Relaxed structures: ZrSnS4

Sheets with different numbers of (100) layers were taken from layered ZrSnS4, stacked as in the bulk. Indices refer to the conventional cell of the ordered crystal (C2/m). On the hexagonal axes of the simpler crystal in which Zr and Sn aren't told apart, (100) is of the type {0001}. Each sheet stands free in vacuum, and its atoms and in-plane lattice relaxed.

ZrSnS4 (C2/m), relaxed in PBE+D3(BJ) (GPAW):
{"group": "C2/m", "cell": {"a": 13.024, "b": 3.638, "c": 6.392, "beta": 118.02}, "sites": [["S", "4i", 0.1275, 0.5, 0.9618], ["S", "4i", 0.1281, 0, 0.4599], ["Sn", "2d", 0, 0.5, 0.5], ["Zr", "2a", 0, 0, 0]]}

ZrSnS4 (C2/m), relaxed in r2SCAN+rVV10 (VASP):
{"group": "C2/m", "cell": {"a": 13.35, "b": 3.658, "c": 6.417, "beta": 117.53}, "sites": [["S", "4i", 0.123, 0.5, 0.9559], ["S", "4i", 0.1232, 0, 0.4579], ["Sn", "2d", 0, 0.5, 0.5], ["Zr", "2a", 0, 0, 0]]}

A sheet of ZrSnS4 (C2/m), 1 layer, relaxed in PBE+D3(BJ) (GPAW):
6
Lattice="6.3874 0 0 0 3.641 0 0 0 15.949" pbc="T T F"
S 2.16 0 6.5
S 5.368 1.821 6.499
Zr 0 0 7.975
Sn 3.194 1.821 7.975
S 4.227 0 9.449
S 1.019 1.821 9.45

A sheet of ZrSnS4 (C2/m), 1 layer, relaxed in LDA (CP2K):
6
Lattice="6.3192 0 0 0 3.5922 0 0 0 15.949" pbc="T T F"
S 2.134 0 6.518
S 5.312 1.796 6.512
Zr 0 0 7.975
Sn 3.16 1.796 7.975
S 4.185 0 9.431
S 1.007 1.796 9.437

A sheet of ZrSnS4 (C2/m), 2 layers, relaxed in PBE+D3(BJ) (GPAW):
12
Lattice="6.3845 0 0 0 3.6387 0 0 0 21.7157" pbc="T T F"
S 2.148 0 6.475
S 5.363 1.819 6.475
Sn 3.192 1.819 7.935
Zr 6.375 0 7.967
S 4.215 0 9.425
S 1.019 1.819 9.42
S 2.035 0 12.295
S 5.223 1.819 12.29
Zr 3.063 1.819 13.749
Sn 6.246 0 13.78
S 4.075 0 15.24
S 0.906 1.819 15.241

A sheet of ZrSnS4 (C2/m), 2 layers, relaxed in LDA (CP2K):
12
Lattice="6.3299 0 0 0 3.5967 0 0 0 21.7157" pbc="T T F"
S 2.16 0 6.593
S 5.314 1.798 6.576
Zr 0.013 0 8.011
Sn 3.163 1.798 8.069
S 4.22 0 9.507
S 1.002 1.798 9.493
S 2.026 0 12.222
S 5.137 1.798 12.208
Sn 6.194 0 13.647
Zr 3.015 1.798 13.705
S 4.044 0 15.139
S 0.868 1.798 15.122

A sheet of ZrSnS4 (C2/m), 3 layers, relaxed in PBE+D3(BJ) (GPAW):
18
Lattice="6.3839 0 0 0 3.6381 0 0 0 27.4823" pbc="T T F"
S 2.138 0 6.458
S 5.354 1.819 6.459
Sn 3.183 1.819 7.917
Zr 6.365 0 7.952
S 4.205 0 9.408
S 1.01 1.819 9.404
S 2.031 0 12.273
S 5.211 1.819 12.266
Sn 6.245 0 13.741
Zr 3.053 1.819 13.741
S 4.075 0 15.209
S 0.896 1.819 15.216
S 1.902 0 18.074
S 5.097 1.819 18.078
Zr 6.126 0 19.531
Sn 2.924 1.819 19.565
S 3.969 0 21.025
S 0.753 1.819 21.023

A sheet of ZrSnS4 (C2/m), 3 layers, relaxed in r2SCAN+rVV10 (VASP):
18
Lattice="6.4135 0 0 0 3.6586 0 0 0 27.4823" pbc="T T F"
S 2.186 0 6.355
S 5.381 1.829 6.353
Zr 0.009 0 7.814
Sn 3.218 1.829 7.808
S 4.245 0 9.271
S 1.048 1.829 9.267
S 2.028 0 12.285
S 5.245 1.829 12.282
Sn 6.274 0 13.741
Zr 3.068 1.829 13.741
S 4.108 0 15.197
S 0.89 1.829 15.2
S 1.891 0 18.211
S 5.087 1.829 18.215
Zr 6.126 0 19.668
Sn 2.917 1.829 19.674
S 3.95 0 21.127
S 0.754 1.829 21.13

A sheet of ZrSnS4 (C2/m), 3 layers, relaxed in LDA (CP2K):
18
Lattice="6.342 0 0 0 3.5988 0 0 0 27.4823" pbc="T T F"
S 2.157 0 6.686
S 5.306 1.799 6.665
Zr 0.004 0 8.081
Sn 3.153 1.799 8.173
S 4.23 0 9.595
S 0.987 1.799 9.577
S 2.023 0 12.286
S 5.164 1.799 12.284
Sn 6.204 0 13.741
Zr 3.033 1.799 13.741
S 4.044 0 15.197
S 0.903 1.799 15.198
S 1.837 0 17.887
S 5.079 1.799 17.905
Sn 2.914 1.799 19.309
Zr 6.063 0 19.402
S 3.91 0 20.796
S 0.761 1.799 20.817
